Relaxed structures: SnSe2

In SnSe2, one Sn atom in 9 was replaced by Ca, Er or Lu. All runs used one cell of 27 atoms, in which the atoms and the lattice relaxed.

Ca substituting for Sn in SnSe2 (P-3m1), 1 in 9, relaxed in r2SCAN+D3(BJ):
{"group": "R-3m", "cell": {"a": 11.676, "c": 17.729}, "sites": [["Ca", "3a", 0, 0, 0], ["Se", "18h", 0.0966, 0.5483, 0.5782], ["Se", "18h", 0.1107, 0.2214, 0.5785], ["Se", "18h", 0.1111, 0.5555, 0.9133], ["Sn", "6c", 0, 0, 0.334], ["Sn", "18f", 0, 0.3333, 0]]}

Ca substituting for Sn in SnSe2 (P-3m1), 1 in 9, relaxed in rVV10:
{"group": "R-3m", "cell": {"a": 11.996, "c": 17.418}, "sites": [["Ca", "3a", 0, 0, 0], ["Se", "18h", 0.1, 0.55, 0.5752], ["Se", "18h", 0.1108, 0.2216, 0.5746], ["Se", "18h", 0.1111, 0.5556, 0.9092], ["Sn", "6c", 0, 0, 0.3337], ["Sn", "18f", 0, 0.3325, 0]]}

Lu substituting for Sn in SnSe2 (P-3m1), 1 in 9, relaxed in r2SCAN+D3(BJ):
{"group": "R-3m", "cell": {"a": 11.582, "c": 18.169}, "sites": [["Lu", "3a", 0, 0, 0], ["Se", "18h", 0.1042, 0.5521, 0.5801], ["Se", "18h", 0.1103, 0.5551, 0.9143], ["Se", "18h", 0.1107, 0.2214, 0.5809], ["Sn", "6c", 0, 0, 0.3325], ["Sn", "18f", 0, 0.3326, 0]]}

Lu substituting for Sn in SnSe2 (P-3m1), 1 in 9, relaxed in rVV10:
{"group": "R-3m", "cell": {"a": 11.894, "c": 17.8}, "sites": [["Lu", "3a", 0, 0, 0], ["Se", "18h", 0.107, 0.5535, 0.5768], ["Se", "18h", 0.1102, 0.5551, 0.9101], ["Se", "18h", 0.1108, 0.2215, 0.5769], ["Sn", "6c", 0, 0, 0.332], ["Sn", "18f", 0, 0.332, 0]]}
